Relaxed structures: PdNiSi2

Films of PdNiSi2 with (001) faces were cut to different thicknesses. Each has the bulk's composition, and bare surfaces. Indices refer to the conventional cell of the ordered crystal (P21). The in-plane lattice was held at the bulk's, and all atoms relaxed.

The (001) surface of PdNiSi2 (P21), 4.6 Å film, relaxed in PBEsol (VASP):
8
Lattice="4.8597 0 0 0 4.4824 0 0 0 16.0625" pbc="T T F"
Pd 3.174 1.933 6.724
Si 4.135 4.161 6.821
Si 0.754 1.895 7.013
Ni 1.656 4.175 7.113
Ni 4.086 0.694 8.95
Si 3.184 2.974 9.05
Si 1.705 0.708 9.241
Pd 0.744 2.936 9.339

The (001) surface of PdNiSi2 (P21), 9.3 Å film, relaxed in PBEsol (VASP):
16
Lattice="4.8597 0 0 0 4.4824 0 0 0 20.6976" pbc="T T F"
Pd 3.468 2.125 6.691
Si 1.04 2.154 6.834
Si 4.446 4.374 6.918
Ni 1.96 4.381 7.325
Si 2.912 3.01 8.945
Ni 3.747 0.778 9.124
Pd 0.455 3.063 9.267
Si 1.411 0.835 9.404
Si 3.841 4.227 11.294
Pd 2.885 1.999 11.431
Ni 1.318 4.284 11.574
Si 0.482 2.052 11.753
Ni 4.39 0.681 13.373
Si 2.016 0.688 13.779
Si 3.47 2.909 13.863
Pd 1.038 2.937 14.007

The (001) surface of PdNiSi2 (P21), 13.9 Å film, relaxed in PBEsol (VASP):
24
Lattice="4.8597 0 0 0 4.4824 0 0 0 25.3327" pbc="T T F"
Si 4.14 4.25 6.581
Pd 3.122 1.963 6.653
Si 0.709 1.961 7.117
Ni 1.622 4.202 7.324
Si 3.217 3.12 8.758
Ni 4.164 0.805 8.89
Si 1.735 0.761 9.42
Pd 0.716 3.033 9.66
Pd 3.111 2.106 11.054
Si 4.186 4.423 11.187
Ni 1.657 4.33 11.94
Si 0.779 2.065 11.994
Si 3.208 3.191 13.339
Ni 4.087 0.926 13.393
Si 1.756 0.833 14.146
Pd 0.681 3.149 14.278
Pd 3.146 2.222 15.673
Si 4.165 0.012 15.912
Ni 1.734 4.45 16.443
Si 0.787 2.136 16.575
Ni 4.052 1.054 18.009
Si 3.139 3.294 18.216
Pd 0.692 3.292 18.68
Si 1.711 1.006 18.751
